Orthorhombic MgGeO2 from first principles

This crystal was built from SnGeO2 (Pmn21; itself made from SnO by substitution) by replacing Sn by Cd, then replacing Cd by Mg.

Method
We optimised the atoms and lattice with plane-wave rev-vdW-DF2 in VASP, keeping the symmetry. We then ran the hybrid HSE06@PBE (GPAW) and GLLB-SC (GPAW) on the result.

Computing times, on virtual CPUs of a shared Intel Xeon server
Method | k-points | One run
rev-vdW-DF2 (VASP) | 5×4×3 | not given
GLLB-SC (GPAW) | 5×4×3 | 4.4 min on 2 CPUs
HSE06@PBE (GPAW) | 3×2×2 | 3.1 min on 4 CPUs
One run is the wall time to compute the 16-atom cell from scratch, at fixed geometry with those k-points, plus any analysis of its bands, orbitals and charges, which differs between methods.

An atom moved by 1.3 Å as the cell relaxed, so its bonds may not be those that it was built with. The cell's proportions changed by 78% as it relaxed.

Structure
The crystal is orthorhombic (Pnma). Its primitive cell in POSCAR format:
MgGeO2
1.0
3.3966 0 0
0 6.3798 0
0 0 10.0926
O Ge Mg
8 4 4
Direct
0.5 0.8938 0.0631
0.5 0.9086 0.3963
0.5 0.4086 0.333
0.5 0.3938 0.6662
0 0.0914 0.8963
0 0.1062 0.5631
0 0.6062 0.1662
0 0.5914 0.833
0.5 0.1682 0.0036
0.5 0.6682 0.7256
0 0.8318 0.5036
0 0.3318 0.2256
0.5 0.2232 0.4913
0.5 0.7232 0.238
0 0.7768 0.9913
0 0.2768 0.738

Mg has 5 O at 1.99 to 2.22 Å; Ge has 3 O at 1.85 to 2.07 Å.

Properties
Property | rev-vdW-DF2 | HSE06@PBE | GLLB-SC
Band gap (eV) | 1.28 | 1.96 | 2.42
Formation energy (eV/atom) | −2.091 | n/a | n/a
Volume per atom (Å³) | 13.67 | n/a | n/a
Harmonic-mean electron mass (m_e) | 0.587 | n/a | 0.675
Harmonic-mean hole mass (m_e) | 0.95 | n/a | 0.99

In rev-vdW-DF2 the gap is indirect; the valence edge is mainly O p and Ge s.